Relaxed structures: Sr2Cu2Zn

In Sr2Cu2Zn, a fraction x of the Cu atoms was replaced by Ag. Every composition used one cell of 10 atoms with 4 of these sites, and the atoms and the lattice relaxed.

Sr2Cu2Zn (C2/m), relaxed in PBEsol (our DFT code):
{"group": "C2/m", "cell": {"a": 7.216, "b": 9.439, "c": 4.275, "beta": 126.16}, "sites": [["Cu", "4i", 0.2166, 0, 0.2154], ["Sr", "4g", 0, 0.3117, 0], ["Zn", "2c", 0, 0, 0.5]]}

Sr2Cu2Zn (C2/m), relaxed in BEEF-vdW (VASP):
{"group": "C2/m", "cell": {"a": 7.531, "b": 9.561, "c": 4.393, "beta": 125.52}, "sites": [["Cu", "4i", 0.2209, 0, 0.2191], ["Sr", "4g", 0, 0.3088, 0], ["Zn", "2c", 0, 0, 0.5]]}

Sr2Cu2Zn (C2/m), relaxed in HISS (our DFT code):
{"group": "C2/m", "cell": {"a": 7.471, "b": 9.68, "c": 4.391, "beta": 125.31}, "sites": [["Cu", "4i", 0.2093, 0, 0.2074], ["Sr", "4g", 0, 0.3113, 0], ["Zn", "2c", 0, 0, 0.5]]}

Sr2Cu2Zn (C2/m), relaxed in HSE06 (our DFT code):
{"group": "C2/m", "cell": {"a": 7.471, "b": 9.665, "c": 4.385, "beta": 125.37}, "sites": [["Cu", "4i", 0.2108, 0, 0.2089], ["Sr", "4g", 0, 0.3112, 0], ["Zn", "2c", 0, 0, 0.5]]}

Sr2Cu2Zn (C2/m), relaxed in LDA (SIESTA):
{"group": "C2/m", "cell": {"a": 6.799, "b": 9.49, "c": 4.334, "beta": 129.16}, "sites": [["Cu", "4i", 0.239, 0, 0.2388], ["Sr", "4g", 0, 0.3094, 0], ["Zn", "2c", 0, 0, 0.5]]}

Sr4Cu3AgZn2 (Cm), relaxed in BEEF-vdW (VASP):
{"group": "Cm", "cell": {"a": 7.653, "b": 9.581, "c": 7.616, "beta": 108.52}, "sites": [["Ag", "2a", 0.1411, 0, 0.8655], ["Cu", "2a", 0.0948, 0.5, 0.3989], ["Cu", "2a", 0.3738, 0, 0.6251], ["Cu", "2a", 0.3977, 0.5, 0.1037], ["Sr", "4b", 0.0204, 0.3059, 0.0077], ["Sr", "4b", 0.482, 0.3055, 0.4902], ["Zn", "2a", 0.2419, 0.5, 0.7507], ["Zn", "2a", 0.246, 0, 0.2603]]}

Sr4Cu3AgZn2 (Cm), relaxed in r2SCAN (our DFT code):
{"group": "Cm", "cell": {"a": 7.445, "b": 9.578, "c": 7.419, "beta": 107.74}, "sites": [["Ag", "2a", 0.1407, 0, 0.8669], ["Cu", "2a", 0.0829, 0.5, 0.4128], ["Cu", "2a", 0.3736, 0, 0.6233], ["Cu", "2a", 0.4112, 0.5, 0.0895], ["Sr", "4b", 0.0234, 0.311, 0.0091], ["Sr", "4b", 0.4783, 0.3107, 0.4896], ["Zn", "2a", 0.2413, 0.5, 0.7507], ["Zn", "2a", 0.2468, 0, 0.2595]]}

Sr4Cu3AgZn2 (Cm), relaxed in LDA (SIESTA):
{"group": "Cm", "cell": {"a": 7.086, "b": 9.42, "c": 7.062, "beta": 104.82}, "sites": [["Ag", "2a", 0.1346, 0, 0.8685], ["Cu", "2a", 0.1034, 0.5, 0.3938], ["Cu", "2a", 0.3782, 0, 0.6204], ["Cu", "2a", 0.3917, 0.5, 0.11], ["Sr", "4b", 0.0145, 0.3091, 0.0064], ["Sr", "4b", 0.486, 0.3085, 0.493], ["Zn", "2a", 0.2425, 0.5, 0.7503], ["Zn", "2a", 0.2486, 0, 0.2581]]}

Sr2CuAgZn (Cm), relaxed in PBEsol (our DFT code):
{"group": "Cm", "cell": {"a": 7.255, "b": 9.607, "c": 4.423, "beta": 127.31}, "sites": [["Ag", "2a", 0.252, 0.5, 0.752], ["Cu", "2a", 0.2361, 0, 0.2359], ["Sr", "4b", 0.497, 0.1931, 0.9972], ["Zn", "2a", 0.0178, 0, 0.5177]]}

Sr2CuAgZn (Cm), relaxed in BEEF-vdW (VASP):
{"group": "Cm", "cell": {"a": 7.738, "b": 9.597, "c": 4.477, "beta": 125.25}, "sites": [["Ag", "2a", 0.2422, 0.5, 0.7439], ["Cu", "2a", 0.2461, 0, 0.2439], ["Sr", "4b", 0.4942, 0.1995, 0.9949], ["Zn", "2a", 0.0233, 0, 0.5224]]}

Sr2CuAgZn (Cm), relaxed in r2SCAN (our DFT code):
{"group": "Cm", "cell": {"a": 7.508, "b": 9.665, "c": 4.398, "beta": 125.73}, "sites": [["Ag", "2a", 0.269, 0.5, 0.77], ["Cu", "2a", 0.2193, 0, 0.2181], ["Sr", "4b", 0.4952, 0.1901, 0.9954], ["Zn", "2a", 0.0214, 0, 0.5212]]}

Sr2CuAgZn (Cm), relaxed in HISS (our DFT code):
{"group": "Cm", "cell": {"a": 7.585, "b": 9.792, "c": 4.499, "beta": 125.86}, "sites": [["Ag", "2a", 0.2659, 0.5, 0.7668], ["Cu", "2a", 0.2238, 0, 0.2223], ["Sr", "4b", 0.4961, 0.1918, 0.9967], ["Zn", "2a", 0.018, 0, 0.5176]]}

Sr2CuAgZn (Cm), relaxed in HSE06 (our DFT code):
{"group": "Cm", "cell": {"a": 7.587, "b": 9.766, "c": 4.491, "beta": 125.88}, "sites": [["Ag", "2a", 0.2637, 0.5, 0.7647], ["Cu", "2a", 0.2261, 0, 0.2246], ["Sr", "4b", 0.4961, 0.1924, 0.9965], ["Zn", "2a", 0.018, 0, 0.5177]]}

Sr2CuAgZn (Cm), relaxed in LDA (SIESTA):
{"group": "Cm", "cell": {"a": 7.054, "b": 9.512, "c": 4.405, "beta": 128.29}, "sites": [["Ag", "2a", 0.2451, 0.5, 0.7447], ["Cu", "2a", 0.2405, 0, 0.2406], ["Sr", "4b", 0.4986, 0.1943, 0.9989], ["Zn", "2a", 0.0172, 0, 0.5169]]}

Sr4CuAg3Zn2 (Cm), relaxed in BEEF-vdW (VASP):
{"group": "Cm", "cell": {"a": 7.879, "b": 9.631, "c": 7.874, "beta": 109.86}, "sites": [["Ag", "2a", 0.1303, 0.5, 0.3679], ["Ag", "2a", 0.3637, 0.5, 0.1314], ["Ag", "2a", 0.3827, 0, 0.624], ["Cu", "2a", 0.1175, 0, 0.8825], ["Sr", "4b", 0.0095, 0.1981, 0.508], ["Sr", "4b", 0.487, 0.2018, 0.9958], ["Zn", "2a", 0.2462, 0, 0.2371], ["Zn", "2a", 0.2666, 0.5, 0.7495]]}

Sr4CuAg3Zn2 (Cm), relaxed in LDA (SIESTA):
{"group": "Cm", "cell": {"a": 7.242, "b": 9.489, "c": 7.221, "beta": 104.38}, "sites": [["Ag", "2a", 0.1256, 0.5, 0.3742], ["Ag", "2a", 0.3712, 0, 0.6287], ["Ag", "2a", 0.3757, 0.5, 0.1237], ["Cu", "2a", 0.1202, 0, 0.8804], ["Sr", "4b", 0.0034, 0.1946, 0.5041], ["Sr", "4b", 0.4954, 0.1959, 0.9974], ["Zn", "2a", 0.2494, 0, 0.2399], ["Zn", "2a", 0.2603, 0.5, 0.75]]}

Sr2Ag2Zn (C2/m), relaxed in PBEsol (our DFT code):
{"group": "C2/m", "cell": {"a": 7.456, "b": 9.648, "c": 4.528, "beta": 127.14}, "sites": [["Ag", "4i", 0.2493, 0, 0.2494], ["Sr", "4g", 0, 0.3046, 0], ["Zn", "2c", 0, 0, 0.5]]}

Sr2Ag2Zn (C2/m), relaxed in BEEF-vdW (VASP):
{"group": "C2/m", "cell": {"a": 7.978, "b": 9.646, "c": 4.578, "beta": 124.95}, "sites": [["Ag", "4i", 0.2373, 0.5, 0.738], ["Sr", "4g", 0, 0.2963, 0], ["Zn", "2c", 0, 0, 0.5]]}

Sr2Ag2Zn (C2/m), relaxed in r2SCAN (our DFT code):
{"group": "C2/m", "cell": {"a": 7.602, "b": 9.734, "c": 4.554, "beta": 126.59}, "sites": [["Ag", "4i", 0.2452, 0, 0.2449], ["Sr", "4g", 0, 0.3053, 0], ["Zn", "2c", 0, 0, 0.5]]}

Sr2Ag2Zn (C2/m), relaxed in HISS (our DFT code):
{"group": "C2/m", "cell": {"a": 7.7, "b": 9.852, "c": 4.63, "beta": 126.4}, "sites": [["Ag", "4i", 0.2451, 0, 0.2448], ["Sr", "4g", 0, 0.3049, 0], ["Zn", "2c", 0, 0, 0.5]]}

Sr2Ag2Zn (C2/m), relaxed in HSE06 (our DFT code):
{"group": "C2/m", "cell": {"a": 7.711, "b": 9.822, "c": 4.614, "beta": 126.31}, "sites": [["Ag", "4i", 0.2468, 0, 0.2464], ["Sr", "4g", 0, 0.3043, 0], ["Zn", "2c", 0, 0, 0.5]]}

Sr2Ag2Zn (C2/m), relaxed in LDA (SIESTA):
{"group": "C2/m", "cell": {"a": 7.341, "b": 9.495, "c": 4.465, "beta": 127.34}, "sites": [["Ag", "4i", 0.2482, 0.5, 0.7479], ["Sr", "4g", 0, 0.3036, 0], ["Zn", "2c", 0, 0, 0.5]]}
